Relaxed structures: Ag7In

In Ag7In, one In atom in 4 was replaced by Al, Cd or Pb. All runs used one cell of 32 atoms, in which the atoms and the lattice relaxed.

Al substituting for In in Ag7In (Fm-3m), 1 in 4, relaxed in r2SCAN:
{"group": "Pm-3m", "cell": {"a": 8.257}, "sites": [["Ag", "1a", 0, 0, 0], ["Ag", "3c", 0, 0.5, 0.5], ["Ag", "12i", 0, 0.2508, 0.2508], ["Ag", "12j", 0.2543, 0.2543, 0.5], ["Al", "1b", 0.5, 0.5, 0.5], ["In", "3d", 0, 0, 0.5]]}

Al substituting for In in Ag7In (Fm-3m), 1 in 4, relaxed in PBEsol:
{"group": "Pm-3m", "cell": {"a": 8.163}, "sites": [["Ag", "1a", 0, 0, 0], ["Ag", "3c", 0, 0.5, 0.5], ["Ag", "12i", 0, 0.2507, 0.2507], ["Ag", "12j", 0.254, 0.254, 0.5], ["Al", "1b", 0.5, 0.5, 0.5], ["In", "3d", 0, 0, 0.5]]}

Al substituting for In in Ag7In (Fm-3m), 1 in 4, relaxed in HSE06:
{"group": "Pm-3m", "cell": {"a": 8.317}, "sites": [["Ag", "1a", 0, 0, 0], ["Ag", "3c", 0, 0.5, 0.5], ["Ag", "12i", 0, 0.2508, 0.2508], ["Ag", "12j", 0.2542, 0.2542, 0.5], ["Al", "1b", 0.5, 0.5, 0.5], ["In", "3d", 0, 0, 0.5]]}

Cd substituting for In in Ag7In (Fm-3m), 1 in 4, relaxed in r2SCAN:
{"group": "Pm-3m", "cell": {"a": 8.283}, "sites": [["Ag", "1a", 0, 0, 0], ["Ag", "3c", 0, 0.5, 0.5], ["Ag", "12i", 0, 0.2502, 0.2502], ["Ag", "12j", 0.2508, 0.2508, 0.5], ["Cd", "1b", 0.5, 0.5, 0.5], ["In", "3d", 0, 0, 0.5]]}

Cd substituting for In in Ag7In (Fm-3m), 1 in 4, relaxed in PBEsol:
{"group": "Pm-3m", "cell": {"a": 8.187}, "sites": [["Ag", "1a", 0, 0, 0], ["Ag", "3c", 0, 0.5, 0.5], ["Ag", "12i", 0, 0.2502, 0.2502], ["Ag", "12j", 0.2508, 0.2508, 0.5], ["Cd", "1b", 0.5, 0.5, 0.5], ["In", "3d", 0, 0, 0.5]]}

Cd substituting for In in Ag7In (Fm-3m), 1 in 4, relaxed in HSE06:
{"group": "Pm-3m", "cell": {"a": 8.344}, "sites": [["Ag", "1a", 0, 0, 0], ["Ag", "3c", 0, 0.5, 0.5], ["Ag", "12i", 0, 0.2501, 0.2501], ["Ag", "12j", 0.2506, 0.2506, 0.5], ["Cd", "1b", 0.5, 0.5, 0.5], ["In", "3d", 0, 0, 0.5]]}

Pb substituting for In in Ag7In (Fm-3m), 1 in 4, relaxed in r2SCAN:
{"group": "Pm-3m", "cell": {"a": 8.319}, "sites": [["Ag", "1a", 0, 0, 0], ["Ag", "3c", 0, 0.5, 0.5], ["Ag", "12i", 0, 0.2494, 0.2494], ["Ag", "12j", 0.2462, 0.2462, 0.5], ["In", "3d", 0, 0, 0.5], ["Pb", "1b", 0.5, 0.5, 0.5]]}

Pb substituting for In in Ag7In (Fm-3m), 1 in 4, relaxed in PBEsol:
{"group": "Pm-3m", "cell": {"a": 8.218}, "sites": [["Ag", "1a", 0, 0, 0], ["Ag", "3c", 0, 0.5, 0.5], ["Ag", "12i", 0, 0.2495, 0.2495], ["Ag", "12j", 0.2466, 0.2466, 0.5], ["In", "3d", 0, 0, 0.5], ["Pb", "1b", 0.5, 0.5, 0.5]]}

Pb substituting for In in Ag7In (Fm-3m), 1 in 4, relaxed in HSE06:
{"group": "Pm-3m", "cell": {"a": 8.377}, "sites": [["Ag", "1a", 0, 0, 0], ["Ag", "3c", 0, 0.5, 0.5], ["Ag", "12i", 0, 0.2495, 0.2495], ["Ag", "12j", 0.2466, 0.2466, 0.5], ["In", "3d", 0, 0, 0.5], ["Pb", "1b", 0.5, 0.5, 0.5]]}
